Relaxed structures: B4NP2As

In B4NP2As, one B atom in 16 (next to 3 As and 1 P) was replaced by Si or Zn. All runs used one cell of 32 atoms, in which the atoms and the lattice relaxed.

B4NP2As (Cm), relaxed in r2SCAN+SOC:
{"group": "Cm", "cell": {"a": 5.755, "b": 3.015, "c": 10.573, "beta": 104.62}, "sites": [["As", "2a", 0.3914, 0.5, 0.8205], ["B", "2a", 0.1809, 0, 0.7464], ["B", "2a", 0.2815, 0.5, 0.2766], ["B", "2a", 0.3951, 0, 0.4875], ["B", "2a", 0.4851, 0.5, 0.0229], ["N", "2a", 0.3182, 0, 0.335], ["P", "2a", 0.0998, 0, 0.5572], ["P", "2a", 0.186, 0.5, 0.0864]]}

Si substituting for B (next to 3 As and 1 P) in B4NP2As (Cm), 1 in 16, relaxed in r2SCAN:
32
Lattice="0 -6.0833 0 -5.8186 3.0416 0.5049 -3.681 0 -10.0813" pbc="T T T"
As -3.822 0 -8.3
As -3.637 -3.042 -8.223
As -6.496 -1.438 -8.051
As -6.496 1.438 -8.051
B -4.601 -4.542 -7.351
B -4.601 -1.541 -7.351
B -7.505 0 -7.101
Si -7.562 -3.042 -7.039
P -4.388 -4.57 -5.401
P -4.388 -1.513 -5.401
P -7.29 0 -5.146
P -7.256 -3.042 -4.92
B -2.426 -4.535 -4.807
B -2.426 -1.548 -4.807
B -5.263 -3.042 -4.555
B -5.321 0 -4.594
N -2.341 -4.534 -3.267
N -2.341 -1.55 -3.267
N -5.161 -3.042 -3.015
N -5.201 0 -3.041
B -2.308 -3.042 -2.667
B -2.316 0 -2.689
B -5.169 -1.512 -2.432
B -5.169 1.512 -2.432
P -2.144 0 -0.783
P -2.121 -3.042 -0.73
P -5.041 -1.514 -0.487
P -5.041 1.514 -0.487
B -0.185 0 -0.302
B -0.153 -3.042 -0.232
B -3.067 -1.514 -0.028
B -3.067 1.514 -0.028

Si substituting for B (next to 3 As and 1 P) in B4NP2As (Cm), 1 in 16, relaxed in PBEsol:
32
Lattice="0 -6.0534 0 -5.7929 3.0267 0.5061 -3.661 0 -10.0613" pbc="T T T"
As -3.817 0 -8.297
As -3.611 -3.027 -8.211
As -6.465 -1.434 -8.039
As -6.465 1.434 -8.039
B -4.581 -4.516 -7.332
B -4.581 -1.537 -7.332
B -7.466 0 -7.081
Si -7.54 -3.027 -7.007
P -4.358 -4.549 -5.392
P -4.358 -1.504 -5.392
P -7.248 0 -5.134
P -7.207 -3.027 -4.89
B -2.413 -4.512 -4.796
B -2.413 -1.541 -4.796
B -5.294 0 -4.582
B -5.23 -3.027 -4.542
N -2.331 -4.512 -3.257
N -2.331 -1.541 -3.257
N -5.128 -3.027 -3.004
N -5.17 0 -3.033
B -2.301 -3.027 -2.664
B -2.309 0 -2.693
B -5.138 -1.504 -2.431
B -5.138 1.504 -2.431
P -2.138 0 -0.785
P -2.112 -3.027 -0.727
P -5.019 -1.506 -0.487
P -5.019 1.506 -0.487
B -0.193 0 -0.307
B -0.159 -3.027 -0.229
B -3.062 -1.507 -0.025
B -3.062 1.507 -0.025

Si substituting for B (next to 3 As and 1 P) in B4NP2As (Cm), 1 in 16, relaxed in r2SCAN+SOC:
32
Lattice="0 -6.0833 0 -5.8187 3.0416 0.5048 -3.6813 0 -10.0813" pbc="T T T"
As -3.822 0 -8.3
As -3.637 -3.042 -8.223
As -6.497 -1.438 -8.051
As -6.497 1.438 -8.051
B -4.601 -4.542 -7.351
B -4.601 -1.541 -7.351
B -7.505 0 -7.101
Si -7.562 -3.042 -7.039
P -4.388 -4.57 -5.402
P -4.388 -1.513 -5.402
P -7.29 0 -5.146
P -7.256 -3.042 -4.92
B -2.426 -4.535 -4.807
B -2.426 -1.548 -4.807
B -5.263 -3.042 -4.555
B -5.321 0 -4.594
N -2.341 -4.534 -3.267
N -2.341 -1.55 -3.267
N -5.161 -3.042 -3.016
N -5.201 0 -3.041
B -2.308 -3.042 -2.667
B -2.316 0 -2.689
B -5.169 -1.512 -2.432
B -5.169 1.512 -2.432
P -2.144 0 -0.783
P -2.122 -3.042 -0.73
P -5.041 -1.514 -0.488
P -5.041 1.514 -0.488
B -0.185 0 -0.302
B -0.153 -3.042 -0.232
B -3.067 -1.514 -0.028
B -3.067 1.514 -0.028

Zn substituting for B (next to 3 As and 1 P) in B4NP2As (Cm), 1 in 16, relaxed in r2SCAN:
32
Lattice="0 -5.9896 0 -5.8694 2.9948 0.5375 -3.6619 0 -10.144" pbc="T T T"
As -3.772 0 -8.391
As -3.642 -2.995 -8.267
As -6.484 -1.423 -8.125
As -6.484 1.423 -8.125
B -4.621 -4.502 -7.419
B -4.621 -1.488 -7.419
B -7.567 0 -7.107
Zn -7.621 -2.995 -6.994
P -4.393 -4.499 -5.443
P -4.393 -1.491 -5.443
P -7.322 0 -5.149
P -7.269 -2.995 -4.904
B -2.403 -4.478 -4.823
B -2.403 -1.512 -4.823
B -5.294 -2.995 -4.561
B -5.328 0 -4.619
N -2.352 -4.454 -3.271
N -2.352 -1.536 -3.271
N -5.149 -2.995 -2.999
N -5.203 0 -3.046
B -2.333 -2.995 -2.658
B -2.342 0 -2.697
B -5.183 -1.493 -2.414
B -5.183 1.493 -2.414
P -2.176 0 -0.797
P -2.143 -2.995 -0.711
P -5.092 -1.495 -0.451
P -5.092 1.495 -0.451
B -0.219 0 -0.303
B -0.16 -2.995 -0.223
B -3.096 -1.481 -0.011
B -3.096 1.481 -0.011

Zn substituting for B (next to 3 As and 1 P) in B4NP2As (Cm), 1 in 16, relaxed in PBEsol:
32
Lattice="0 -5.9595 0 -5.8375 2.9798 0.5343 -3.646 0 -10.1287" pbc="T T T"
As -3.763 0 -8.394
As -3.62 -2.98 -8.258
As -6.452 -1.419 -8.12
As -6.452 1.419 -8.12
B -4.599 -4.476 -7.401
B -4.599 -1.483 -7.401
B -7.526 0 -7.094
Zn -7.592 -2.98 -6.968
P -4.367 -4.478 -5.437
P -4.367 -1.482 -5.437
P -7.283 0 -5.143
P -7.223 -2.98 -4.884
B -2.401 -4.453 -4.813
B -2.401 -1.506 -4.813
B -5.309 0 -4.608
B -5.262 -2.98 -4.549
N -2.35 -4.432 -3.265
N -2.35 -1.528 -3.265
N -5.12 -2.98 -2.994
N -5.176 0 -3.043
B -2.326 -2.98 -2.656
B -2.336 0 -2.702
B -5.148 -1.484 -2.417
B -5.148 1.484 -2.417
P -2.161 0 -0.804
P -2.123 -2.98 -0.712
P -5.057 -1.486 -0.457
P -5.057 1.486 -0.457
B -0.22 0 -0.311
B -0.159 -2.98 -0.22
B -3.081 -1.474 -0.014
B -3.081 1.474 -0.014

Zn substituting for B (next to 3 As and 1 P) in B4NP2As (Cm), 1 in 16, relaxed in r2SCAN+SOC:
32
Lattice="0 -5.9906 0 -5.8677 2.9953 0.5377 -3.6603 0 -10.1429" pbc="T T T"
As -3.773 0 -8.39
As -3.64 -2.995 -8.266
As -6.483 -1.424 -8.124
As -6.483 1.424 -8.124
B -4.619 -4.502 -7.418
B -4.619 -1.489 -7.418
B -7.563 0 -7.107
Zn -7.62 -2.995 -6.993
P -4.392 -4.499 -5.443
P -4.392 -1.491 -5.443
P -7.32 0 -5.148
P -7.267 -2.995 -4.903
B -2.402 -4.479 -4.822
B -2.402 -1.512 -4.822
B -5.292 -2.995 -4.561
B -5.326 0 -4.619
N -2.351 -4.454 -3.271
N -2.351 -1.536 -3.271
N -5.147 -2.995 -2.999
N -5.201 0 -3.046
B -2.332 -2.995 -2.658
B -2.341 0 -2.697
B -5.181 -1.494 -2.413
B -5.181 1.494 -2.413
P -2.175 0 -0.796
P -2.142 -2.995 -0.711
P -5.091 -1.495 -0.451
P -5.091 1.495 -0.451
B -0.219 0 -0.302
B -0.159 -2.995 -0.223
B -3.094 -1.481 -0.011
B -3.094 1.481 -0.011
